Relaxed structures: Cu2Ga2S3Se

The amount of Pd in Cu2Ga2S3Se was varied, by putting it in place of one Cu atom in cells of 32 and 16 atoms. In each cell the atoms and the lattice relaxed.

Pd substituting for Cu in Cu2Ga2S3Se (C2), 12.5% Pd, spin-polarized, relaxed in PBEsol (GPAW):
32
Lattice="-2.4135 5.3429 4.8351 -2.4365 -5.3575 4.8399 12.0091 0.0253 0.0401" pbc="T T T"
Cu 10.099 -0.585 0.671
S 2.357 0.625 1.187
Ga 6.588 -0.685 1.854
Ga 0.59 1.943 1.864
S 4.791 -2.039 2.422
S 10.779 0.631 2.461
Ga 2.964 -0.712 2.98
Ga 8.971 1.972 3.001
S 1.144 -2.017 3.57
S 7.179 0.648 3.674
S 1.185 3.319 3.655
Cu 5.498 -3.268 4.203
Cu -0.523 -0.631 4.195
Cu 5.509 2.031 4.318
Se 3.601 -4.59 4.83
Se 9.574 3.42 4.831
Se -2.423 -1.953 4.864
Se 3.564 0.707 4.861
Pd 1.672 -3.177 5.541
Cu 7.667 -0.602 5.515
Cu 1.673 2.067 5.49
S 5.97 -2.015 6.045
S -0.008 0.634 6.024
S 6.007 3.343 6.093
Ga -1.829 1.951 6.631
Ga 4.171 -0.706 6.728
S -3.625 0.607 7.242
S 2.419 -2.046 7.426
Ga 0.558 -0.725 7.84
Ga 6.595 1.982 7.886
S 4.785 0.672 8.515
Cu -2.956 -0.63 9.025

Pd substituting for Cu in Cu2Ga2S3Se (C2), 25% Pd, relaxed in PBEsol (GPAW):
16
Lattice="6.0102 -2.681 0.0242 3.595 2.7001 4.8538 -2.4399 -5.3973 4.8352" pbc="T T T"
S 4.783 -2.059 2.428
Ga 2.975 -0.715 2.994
S 1.16 -1.992 3.631
Cu 5.477 -3.29 4.213
Se 3.609 -4.66 4.839
Se 3.58 0.731 4.842
Pd 1.658 -3.273 5.534
Cu 7.687 -0.603 5.506
S -0.066 -4.787 6.03
S 5.995 -2.029 6.053
Ga 4.169 -6.119 6.692
Ga 4.196 -0.687 6.712
S 2.428 -2.037 7.357
Ga 6.583 -3.411 7.852
S 4.772 -4.745 8.495
Cu 3.067 -3.348 9.071
